Relaxed structures: TiMoS4

A uniaxial stress strained TiMoS4 along [1-100]. Positive strain is tensile. The atoms and the rest of the lattice relaxed, so that the only stress is the imposed one.

TiMoS4 (P-6m2), -0.5% uniaxial strain along [1-100], relaxed in rev-vdW-DF2 (VASP):
{"group": "Amm2", "cell": {"a": 12.122, "b": 3.244, "c": 5.582}, "sites": [["Mo", "2a", 0, 0, 0.6666], ["S", "4c", 0.1274, 0, 0.3329], ["S", "4c", 0.3738, 0, 0.6673], ["Ti", "2b", 0.5, 0, 0.3331]]}

TiMoS4 (P-6m2), -1% uniaxial strain along [1-100], relaxed in rev-vdW-DF2 (VASP):
{"group": "Amm2", "cell": {"a": 12.128, "b": 3.249, "c": 5.553}, "sites": [["Mo", "2a", 0, 0, 0.6665], ["S", "4c", 0.1275, 0, 0.3324], ["S", "4c", 0.3738, 0, 0.6679], ["Ti", "2b", 0.5, 0, 0.3328]]}

TiMoS4 (P-6m2), -1.5% uniaxial strain along [1-100], relaxed in rev-vdW-DF2 (VASP):
{"group": "Amm2", "cell": {"a": 12.135, "b": 3.255, "c": 5.525}, "sites": [["Mo", "2a", 0, 0, 0.6665], ["S", "4c", 0.1276, 0, 0.3319], ["S", "4c", 0.3737, 0, 0.6686], ["Ti", "2b", 0.5, 0, 0.3325]]}

TiMoS4 (P-6m2), -1.5% uniaxial strain along [1-100], other dimensions held, relaxed in rev-vdW-DF2 (VASP):
{"group": "Amm2", "cell": {"a": 12.115, "b": 3.239, "c": 5.525}, "sites": [["Mo", "2a", 0, 0, 0.6665], ["S", "4c", 0.128, 0, 0.3322], ["S", "4c", 0.3734, 0, 0.6682], ["Ti", "2b", 0.5, 0, 0.3327]]}
